Relaxed structures: Hg2P3Cl

A uniaxial stress strained Hg2P3Cl along [100]. Positive strain is tensile. Indices refer to the conventional cell of the ordered crystal (C2/c). The atoms and the rest of the lattice relaxed, so that the only stress is the imposed one.

Hg2P3Cl (C2/c), -0.8% uniaxial strain along [100], relaxed in PBEsol (VASP):
{"group": "C2/c", "cell": {"a": 7.795, "b": 8.862, "c": 7.598, "beta": 98.8}, "sites": [["Cl", "4e", 0, 0.3703, 0.75], ["Hg", "8f", 0.2276, 0.3628, 0.17], ["P", "4e", 0, 0.1946, 0.25], ["P", "8f", 0.1198, 0.0566, 0.477]]}

Hg2P3Cl (C2/c), +0.8% uniaxial strain along [100], relaxed in PBEsol (VASP):
{"group": "C2/c", "cell": {"a": 7.92, "b": 8.781, "c": 7.568, "beta": 98.63}, "sites": [["Cl", "4e", 0, 0.3708, 0.75], ["Hg", "8f", 0.2272, 0.3647, 0.1697], ["P", "4e", 0, 0.1974, 0.25], ["P", "8f", 0.1175, 0.0579, 0.4774]]}

Hg2P3Cl (C2/c), +1.6% uniaxial strain along [100], relaxed in PBEsol (VASP):
{"group": "C2/c", "cell": {"a": 7.983, "b": 8.741, "c": 7.553, "beta": 98.55}, "sites": [["Cl", "4e", 0, 0.3711, 0.75], ["Hg", "8f", 0.2268, 0.3658, 0.1694], ["P", "4e", 0, 0.1988, 0.25], ["P", "8f", 0.1164, 0.0586, 0.4777]]}

Hg2P3Cl (C2/c), +1.6% uniaxial strain along [100], other dimensions held, relaxed in PBEsol (VASP):
{"group": "C2/c", "cell": {"a": 7.983, "b": 8.822, "c": 7.586, "beta": 98.86}, "sites": [["Cl", "4e", 0, 0.3714, 0.75], ["Hg", "8f", 0.2281, 0.3642, 0.1715], ["P", "4e", 0, 0.1976, 0.25], ["P", "8f", 0.1169, 0.0569, 0.4766]]}
